Relaxed structures: ZrNb3N4

Hydrostatic pressure was applied to ZrNb3N4. The atoms and the lattice relaxed at each pressure.

ZrNb3N4 (R-3m), unstable to distortion according to a learned potential, relaxed in PBE (VASP):
{"group": "R-3m", "cell": {"a": 3.161, "c": 30.769}, "sites": [["N", "6c", 0, 0, 0.1264], ["N", "6c", 0, 0, 0.3771], ["Nb", "3b", 0, 0, 0.5], ["Nb", "6c", 0, 0, 0.2484], ["Zr", "3a", 0, 0, 0]]}

ZrNb3N4 (R-3m), at 2 GPa, relaxed in PBE (VASP):
{"group": "R-3m", "cell": {"a": 3.154, "c": 30.704}, "sites": [["N", "6c", 0, 0, 0.1264], ["N", "6c", 0, 0, 0.3771], ["Nb", "3b", 0, 0, 0.5], ["Nb", "6c", 0, 0, 0.2484], ["Zr", "3a", 0, 0, 0]]}

ZrNb3N4 (R-3m), at 4 GPa, relaxed in PBE (VASP):
{"group": "R-3m", "cell": {"a": 3.147, "c": 30.639}, "sites": [["N", "6c", 0, 0, 0.1264], ["N", "6c", 0, 0, 0.3771], ["Nb", "3b", 0, 0, 0.5], ["Nb", "6c", 0, 0, 0.2484], ["Zr", "3a", 0, 0, 0]]}

ZrNb3N4 (R-3m), at 6 GPa, relaxed in PBE (VASP):
{"group": "R-3m", "cell": {"a": 3.14, "c": 30.577}, "sites": [["N", "6c", 0, 0, 0.1264], ["N", "6c", 0, 0, 0.3771], ["Nb", "3b", 0, 0, 0.5], ["Nb", "6c", 0, 0, 0.2484], ["Zr", "3a", 0, 0, 0]]}
